Relaxed structures: Ga7N2P5

Biaxial strain was applied to Ga7N2P5 in the (0001) plane. Positive strain is tensile. Indices refer to the conventional cell of the ordered crystal (R3m). On the cubic axes of the simpler crystal in which N and P aren't told apart, (0001) is of the type {111}. The atoms and the rest of the lattice relaxed, so that the only stress is the imposed one.

Ga7N2P5 (R3m), +0.5% biaxial strain in the (0001) plane, relaxed in PBEsol (VASP):
{"group": "R3m", "cell": {"a": 3.69, "c": 62.81}, "sites": [["Ga", "3a", 0, 0, 0.1411], ["Ga", "3a", 0, 0, 0.294], ["Ga", "3a", 0, 0, 0.4235], ["Ga", "3a", 0, 0, 0.5764], ["Ga", "3a", 0, 0, 0.7056], ["Ga", "3a", 0, 0, 0.8588], ["Ga", "3a", 0, 0, 0.9996], ["N", "3a", 0, 0, 0.6745], ["N", "3a", 0, 0, 0.9688], ["P", "3a", 0, 0, 0.1039], ["P", "3a", 0, 0, 0.2566], ["P", "3a", 0, 0, 0.3864], ["P", "3a", 0, 0, 0.5392], ["P", "3a", 0, 0, 0.8216]]}

Ga7N2P5 (R3m), +1% biaxial strain in the (0001) plane, relaxed in PBEsol (VASP):
{"group": "R3m", "cell": {"a": 3.708, "c": 62.665}, "sites": [["Ga", "3a", 0, 0, 0.1412], ["Ga", "3a", 0, 0, 0.294], ["Ga", "3a", 0, 0, 0.4235], ["Ga", "3a", 0, 0, 0.5764], ["Ga", "3a", 0, 0, 0.7057], ["Ga", "3a", 0, 0, 0.8588], ["Ga", "3a", 0, 0, 0.9996], ["N", "3a", 0, 0, 0.6745], ["N", "3a", 0, 0, 0.9688], ["P", "3a", 0, 0, 0.1039], ["P", "3a", 0, 0, 0.2565], ["P", "3a", 0, 0, 0.3863], ["P", "3a", 0, 0, 0.5391], ["P", "3a", 0, 0, 0.8215]]}

Ga7N2P5 (R3m), +1.5% biaxial strain in the (0001) plane, relaxed in PBEsol (VASP):
{"group": "R3m", "cell": {"a": 3.726, "c": 62.52}, "sites": [["Ga", "3a", 0, 0, 0.0004], ["Ga", "3a", 0, 0, 0.1411], ["Ga", "3a", 0, 0, 0.2943], ["Ga", "3a", 0, 0, 0.4235], ["Ga", "3a", 0, 0, 0.5764], ["Ga", "3a", 0, 0, 0.706], ["Ga", "3a", 0, 0, 0.8587], ["N", "3a", 0, 0, 0.0312], ["N", "3a", 0, 0, 0.3255], ["P", "3a", 0, 0, 0.1786], ["P", "3a", 0, 0, 0.461], ["P", "3a", 0, 0, 0.6137], ["P", "3a", 0, 0, 0.7436], ["P", "3a", 0, 0, 0.8962]]}

Ga7N2P5 (R3m), +1.5% biaxial strain in the (0001) plane, other dimensions held, relaxed in PBEsol (VASP):
{"group": "R3m", "cell": {"a": 3.726, "c": 62.956}, "sites": [["Ga", "3a", 0, 0, 0.0004], ["Ga", "3a", 0, 0, 0.1412], ["Ga", "3a", 0, 0, 0.2943], ["Ga", "3a", 0, 0, 0.4236], ["Ga", "3a", 0, 0, 0.5764], ["Ga", "3a", 0, 0, 0.706], ["Ga", "3a", 0, 0, 0.8588], ["N", "3a", 0, 0, 0.0311], ["N", "3a", 0, 0, 0.3254], ["P", "3a", 0, 0, 0.1785], ["P", "3a", 0, 0, 0.461], ["P", "3a", 0, 0, 0.6137], ["P", "3a", 0, 0, 0.7435], ["P", "3a", 0, 0, 0.8961]]}
